Relaxed structures: Ti2Pt2GeSi

In Ti2Pt2GeSi, every Ge atom was replaced by Sn or Pb. Each began in the structure of Ti2Pt2GeSi, and the atoms and the lattice relaxed within its symmetry.

Ti2Pt2GeSi (R3m), relaxed in revTPSS (VASP):
{"group": "R3m", "cell": {"a": 4.162, "c": 20.412}, "sites": [["Ge", "3a", 0, 0, 0.7495], ["Pt", "3a", 0, 0, 0.1271], ["Pt", "3a", 0, 0, 0.6231], ["Si", "3a", 0, 0, 0.2502], ["Ti", "3a", 0, 0, 0.5002], ["Ti", "3a", 0, 0, 0.9998]]}

Ti2Pt2GeSi (R3m), relaxed in vdW-DF-cx (SIESTA):
{"group": "R3m", "cell": {"a": 4.178, "c": 20.493}, "sites": [["Ge", "3a", 0, 0, 0.2505], ["Pt", "3a", 0, 0, 0.377], ["Pt", "3a", 0, 0, 0.8728], ["Si", "3a", 0, 0, 0.7497], ["Ti", "3a", 0, 0, 0.0003], ["Ti", "3a", 0, 0, 0.4997]]}

Ti2Pt2SnSi (R3m), relaxed in PBEsol (Quantum ESPRESSO):
{"group": "R3m", "cell": {"a": 4.229, "c": 20.952}, "sites": [["Pt", "3a", 0, 0, 0.3793], ["Pt", "3a", 0, 0, 0.8686], ["Si", "3a", 0, 0, 0.75], ["Sn", "3a", 0, 0, 0.2515], ["Ti", "3a", 0, 0, 0.0032], ["Ti", "3a", 0, 0, 0.4974]]}

Ti2Pt2SnSi (R3m), relaxed in revTPSS (VASP):
{"group": "R3m", "cell": {"a": 4.234, "c": 20.95}, "sites": [["Pt", "3a", 0, 0, 0.379], ["Pt", "3a", 0, 0, 0.8691], ["Si", "3a", 0, 0, 0.7499], ["Sn", "3a", 0, 0, 0.2514], ["Ti", "3a", 0, 0, 0.003], ["Ti", "3a", 0, 0, 0.4975]]}

Ti2Pt2PbSi (R3m), relaxed in PBEsol (Quantum ESPRESSO):
{"group": "R3m", "cell": {"a": 4.242, "c": 21.377}, "sites": [["Pb", "3a", 0, 0, 0.7469], ["Pt", "3a", 0, 0, 0.1354], ["Pt", "3a", 0, 0, 0.6187], ["Si", "3a", 0, 0, 0.2502], ["Ti", "3a", 0, 0, 0.5036], ["Ti", "3a", 0, 0, 0.9951]]}

Ti2Pt2PbSi (R3m), relaxed in revTPSS (VASP):
{"group": "R3m", "cell": {"a": 4.248, "c": 21.339}, "sites": [["Pb", "3a", 0, 0, 0.7471], ["Pt", "3a", 0, 0, 0.1346], ["Pt", "3a", 0, 0, 0.6191], ["Si", "3a", 0, 0, 0.2503], ["Ti", "3a", 0, 0, 0.5034], ["Ti", "3a", 0, 0, 0.9955]]}

Ti2Pt2PbSi (R3m), relaxed in vdW-DF-cx (SIESTA):
{"group": "R3m", "cell": {"a": 4.259, "c": 21.568}, "sites": [["Pb", "3a", 0, 0, 0.2534], ["Pt", "3a", 0, 0, 0.3814], ["Pt", "3a", 0, 0, 0.864], ["Si", "3a", 0, 0, 0.7497], ["Ti", "3a", 0, 0, 0.0054], ["Ti", "3a", 0, 0, 0.4961]]}

Ti2Pt2PbSi (R3m), held on the lattice of Ti2Pt2GeSi, relaxed in r2SCAN (VASP):
{"group": "R3m", "cell": {"a": 4.177, "c": 20.487}, "sites": [["Pb", "3a", 0, 0, 0.2521], ["Pt", "3a", 0, 0, 0.3811], ["Pt", "3a", 0, 0, 0.866], ["Si", "3a", 0, 0, 0.7487], ["Ti", "3a", 0, 0, 0.004], ["Ti", "3a", 0, 0, 0.498]]}

Ti2Pt2PbSi (R3m), held on the lattice of Ti2Pt2GeSi, relaxed in PBEsol (Quantum ESPRESSO):
{"group": "R3m", "cell": {"a": 4.155, "c": 20.379}, "sites": [["Pb", "3a", 0, 0, 0.7477], ["Pt", "3a", 0, 0, 0.1341], ["Pt", "3a", 0, 0, 0.6187], ["Si", "3a", 0, 0, 0.2517], ["Ti", "3a", 0, 0, 0.5018], ["Ti", "3a", 0, 0, 0.9961]]}

Ti2Pt2PbSi (R3m), held on the lattice of Ti2Pt2GeSi, relaxed in revTPSS (VASP):
{"group": "R3m", "cell": {"a": 4.162, "c": 20.412}, "sites": [["Pb", "3a", 0, 0, 0.2522], ["Pt", "3a", 0, 0, 0.381], ["Pt", "3a", 0, 0, 0.8665], ["Si", "3a", 0, 0, 0.7483], ["Ti", "3a", 0, 0, 0.0037], ["Ti", "3a", 0, 0, 0.4983]]}
